Relaxed structures: NbAl5

A uniaxial stress strained NbAl5 along [0001]. Positive strain is tensile. The atoms and the rest of the lattice relaxed, so that the only stress is the imposed one.

NbAl5 (P6322), -1.6% uniaxial strain along [0001], relaxed in PBE:
{"group": "P6_322", "cell": {"a": 5.038, "c": 8.905}, "sites": [["Al", "2b", 0, 0, 0.25], ["Al", "2d", "1/3", "2/3", 0.75], ["Al", "6g", 0, 0.3386, 0.5], ["Nb", "2c", "1/3", "2/3", 0.25]]}

NbAl5 (P6322), -0.8% uniaxial strain along [0001], relaxed in PBE:
{"group": "P6_322", "cell": {"a": 5.022, "c": 8.978}, "sites": [["Al", "2b", 0, 0, 0.25], ["Al", "2d", "1/3", "2/3", 0.75], ["Al", "6g", 0, 0.3373, 0.5], ["Nb", "2c", "1/3", "2/3", 0.25]]}

NbAl5 (P6322), +0.8% uniaxial strain along [0001], relaxed in PBE:
{"group": "P6_322", "cell": {"a": 4.993, "c": 9.123}, "sites": [["Al", "2b", 0, 0, 0.25], ["Al", "2d", "1/3", "2/3", 0.75], ["Al", "6g", 0, 0.3348, 0.5], ["Nb", "2c", "1/3", "2/3", 0.25]]}

NbAl5 (P6322), +1.6% uniaxial strain along [0001], relaxed in PBE:
{"group": "P6_322", "cell": {"a": 4.982, "c": 9.195}, "sites": [["Al", "2b", 0, 0, 0.25], ["Al", "2d", "1/3", "2/3", 0.75], ["Al", "6g", 0, 0.3339, 0.5], ["Nb", "2c", "1/3", "2/3", 0.25]]}

NbAl5 (P6322), +1.6% uniaxial strain along [0001], other dimensions held, relaxed in PBE:
{"group": "P6_322", "cell": {"a": 5.007, "c": 9.195}, "sites": [["Al", "2b", 0, 0, 0.25], ["Al", "2d", "1/3", "2/3", 0.75], ["Al", "6g", 0, 0.3347, 0.5], ["Nb", "2c", "1/3", "2/3", 0.25]]}
